Relaxed structures: V3Ag2

In V3Ag2, one V atom in 15 (8-fold site) was replaced by Ti or Fe. All runs used one cell of 25 atoms, in which the atoms and the lattice relaxed.

V3Ag2 (I4/mmm), relaxed in r2SCAN+rVV10:
{"group": "I4/mmm", "cell": {"a": 3.017, "c": 16.138}, "sites": [["Ag", "4e", 0, 0, 0.192], ["V", "2a", 0, 0, 0], ["V", "4e", 0, 0, 0.4178]]}

Ti substituting for V (8-fold site) in V3Ag2 (I4/mmm), 1 in 15, relaxed in r2SCAN:
{"group": "I4/m", "cell": {"a": 6.816, "c": 16.158}, "sites": [["Ag", "4e", 0, 0, 0.1887], ["Ag", "16i", 0.1015, 0.2981, 0.3069], ["Ti", "2a", 0, 0, 0], ["V", "4e", 0, 0, 0.4173], ["V", "8h", 0.1012, 0.3002, 0.5], ["V", "16i", 0.104, 0.3115, 0.083]]}

Ti substituting for V (8-fold site) in V3Ag2 (I4/mmm), 1 in 15, relaxed in PBEsol:
{"group": "I4/m", "cell": {"a": 6.766, "c": 15.945}, "sites": [["Ag", "4e", 0, 0, 0.1898], ["Ag", "16i", 0.1013, 0.2985, 0.307], ["Ti", "2a", 0, 0, 0], ["V", "4e", 0, 0, 0.4167], ["V", "8h", 0.1007, 0.2999, 0.5], ["V", "16i", 0.103, 0.3091, 0.0838]]}

Ti substituting for V (8-fold site) in V3Ag2 (I4/mmm), 1 in 15, relaxed in r2SCAN+rVV10:
{"group": "I4/m", "cell": {"a": 6.804, "c": 15.995}, "sites": [["Ag", "4e", 0, 0, 0.1894], ["Ag", "16i", 0.1015, 0.2982, 0.3066], ["Ti", "2a", 0, 0, 0], ["V", "4e", 0, 0, 0.4165], ["V", "8h", 0.1012, 0.3002, 0.5], ["V", "16i", 0.1037, 0.3109, 0.0838]]}

Fe substituting for V (8-fold site) in V3Ag2 (I4/mmm), 1 in 15, relaxed in r2SCAN:
{"group": "I4/m", "cell": {"a": 6.683, "c": 16.507}, "sites": [["Ag", "4e", 0, 0, 0.195], ["Ag", "16i", 0.1003, 0.3015, 0.3093], ["Fe", "2a", 0, 0, 0], ["V", "4e", 0, 0, 0.4198], ["V", "8h", 0.1023, 0.3006, 0.5], ["V", "16i", 0.0948, 0.2948, 0.0804]]}

Fe substituting for V (8-fold site) in V3Ag2 (I4/mmm), 1 in 15, relaxed in PBEsol:
{"group": "I4/m", "cell": {"a": 6.636, "c": 16.316}, "sites": [["Ag", "4e", 0, 0, 0.1948], ["Ag", "16i", 0.1, 0.3015, 0.3091], ["Fe", "2a", 0, 0, 0], ["V", "4e", 0, 0, 0.4189], ["V", "8h", 0.102, 0.3008, 0.5], ["V", "16i", 0.0959, 0.2951, 0.0812]]}

Fe substituting for V (8-fold site) in V3Ag2 (I4/mmm), 1 in 15, relaxed in r2SCAN+rVV10:
{"group": "I4/m", "cell": {"a": 6.672, "c": 16.337}, "sites": [["Ag", "4e", 0, 0, 0.195], ["Ag", "16i", 0.1002, 0.3015, 0.3089], ["Fe", "2a", 0, 0, 0], ["V", "4e", 0, 0, 0.419], ["V", "8h", 0.1022, 0.3007, 0.5], ["V", "16i", 0.0953, 0.2951, 0.0811]]}
